Relaxed structures: BaCuSi2

Superlattices of BaCuSi2 and SrCuSi2 were built with (001) interfaces. Each has n planes of Ba and then n of Sr, and n was varied. Each stands free: its atoms and lattice relaxed, so the two kinds of layer share one in-plane lattice. The two pure crystals are given unstrained, in the same structure.

BaCuSi2 (Cmcm), relaxed in r2SCAN:
{"group": "Cmcm", "cell": {"a": 4.606, "b": 17.866, "c": 4.152}, "sites": [["Ba", "4c", 0, 0.1081, 0.75], ["Cu", "4c", 0, 0.3188, 0.75], ["Si", "4c", 0, 0.2516, 0.25], ["Si", "4c", 0, 0.463, 0.75]]}

BaCuSi2 (Cmcm), relaxed in r2SCAN+D4:
{"group": "Cmcm", "cell": {"a": 4.575, "b": 17.799, "c": 4.142}, "sites": [["Ba", "4c", 0, 0.1081, 0.25], ["Cu", "4c", 0, 0.3191, 0.25], ["Si", "4c", 0, 0.2514, 0.75], ["Si", "4c", 0, 0.463, 0.25]]}

BaSrCu2Si4 (Amm2), 1 + 1 superlattice, relaxed in PBEsol:
{"group": "Amm2", "cell": {"a": 4.084, "b": 4.38, "c": 17.484}, "sites": [["Ba", "2a", 0, 0, 0.1077], ["Cu", "2a", 0, 0, 0.3225], ["Cu", "2b", 0.5, 0, 0.6793], ["Si", "2a", 0, 0, 0.4593], ["Si", "2a", 0, 0, 0.7521], ["Si", "2b", 0.5, 0, 0.2522], ["Si", "2b", 0.5, 0, 0.5343], ["Sr", "2b", 0.5, 0, 0.8924]]}

BaSrCu2Si4 (Amm2), 1 + 1 superlattice, relaxed in r2SCAN+D4:
{"group": "Amm2", "cell": {"a": 4.084, "b": 4.421, "c": 17.726}, "sites": [["Ba", "2b", 0.5, 0, 0.1075], ["Cu", "2a", 0, 0, 0.6809], ["Cu", "2b", 0.5, 0, 0.3226], ["Si", "2a", 0, 0, 0.2528], ["Si", "2a", 0, 0, 0.5328], ["Si", "2b", 0.5, 0, 0.4588], ["Si", "2b", 0.5, 0, 0.7524], ["Sr", "2a", 0, 0, 0.8922]]}

BaSrCu2Si4 (Amm2), 1 + 1 superlattice, relaxed in HSE06:
{"group": "Amm2", "cell": {"a": 4.056, "b": 4.405, "c": 18.162}, "sites": [["Ba", "2a", 0, 0, 0.1075], ["Cu", "2a", 0, 0, 0.3248], ["Cu", "2b", 0.5, 0, 0.678], ["Si", "2a", 0, 0, 0.46], ["Si", "2a", 0, 0, 0.7531], ["Si", "2b", 0.5, 0, 0.2519], ["Si", "2b", 0.5, 0, 0.5323], ["Sr", "2b", 0.5, 0, 0.8926]]}

BaSrCu2Si4 (C2/m), 2 + 2 superlattice, relaxed in PBEsol:
{"group": "C2/m", "cell": {"a": 17.419, "b": 4.409, "c": 8.156, "beta": 90.04}, "sites": [["Ba", "4i", 0.1076, 0, 0.8764], ["Cu", "4i", 0.1763, 0.5, 0.6203], ["Cu", "4i", 0.1801, 0.5, 0.1293], ["Si", "4i", 0.0372, 0.5, 0.622], ["Si", "4i", 0.0386, 0.5, 0.1289], ["Si", "4i", 0.2485, 0, 0.6211], ["Si", "4i", 0.25, 0.5, 0.8704], ["Sr", "4i", 0.1075, 0, 0.3738]]}

BaSrCu2Si4 (C2/m), 2 + 2 superlattice, relaxed in r2SCAN+D4:
{"group": "C2/m", "cell": {"a": 17.642, "b": 4.455, "c": 8.157, "beta": 90.03}, "sites": [["Ba", "4i", 0.1073, 0, 0.8767], ["Cu", "4i", 0.176, 0.5, 0.6201], ["Cu", "4i", 0.1807, 0.5, 0.1295], ["Si", "4i", 0.0368, 0.5, 0.6215], ["Si", "4i", 0.0384, 0.5, 0.1297], ["Si", "4i", 0.2491, 0, 0.6205], ["Si", "4i", 0.2496, 0.5, 0.8696], ["Sr", "4i", 0.1075, 0, 0.3735]]}

BaSrCu2Si4 (C2/m), 2 + 2 superlattice, relaxed in HSE06:
{"group": "C2/m", "cell": {"a": 18.099, "b": 4.43, "c": 8.113, "beta": 90.03}, "sites": [["Ba", "4i", 0.1078, 0, 0.877], ["Cu", "4i", 0.1733, 0.5, 0.6188], ["Cu", "4i", 0.1785, 0.5, 0.1296], ["Si", "4i", 0.0361, 0.5, 0.6216], ["Si", "4i", 0.0371, 0.5, 0.1291], ["Si", "4i", 0.2488, 0, 0.6205], ["Si", "4i", 0.2495, 0.5, 0.8685], ["Sr", "4i", 0.1073, 0, 0.3728]]}

SrCuSi2 (Cmcm), relaxed in PBEsol:
{"group": "Cmcm", "cell": {"a": 4.264, "b": 17.377, "c": 4.019}, "sites": [["Cu", "4c", 0, 0.3241, 0.75], ["Si", "4c", 0, 0.2495, 0.25], ["Si", "4c", 0, 0.4622, 0.75], ["Sr", "4c", 0, 0.1069, 0.75]]}

SrCuSi2 (Cmcm), relaxed in r2SCAN+D4:
{"group": "Cmcm", "cell": {"a": 4.301, "b": 17.52, "c": 4.018}, "sites": [["Cu", "4c", 0, 0.324, 0.75], ["Si", "4c", 0, 0.2496, 0.25], ["Si", "4c", 0, 0.4625, 0.75], ["Sr", "4c", 0, 0.1069, 0.75]]}

SrCuSi2 (Cmcm), relaxed in HSE06:
{"group": "Cmcm", "cell": {"a": 4.304, "b": 17.927, "c": 3.992}, "sites": [["Cu", "4c", 0, 0.3264, 0.75], ["Si", "4c", 0, 0.2489, 0.25], ["Si", "4c", 0, 0.4633, 0.75], ["Sr", "4c", 0, 0.1065, 0.75]]}
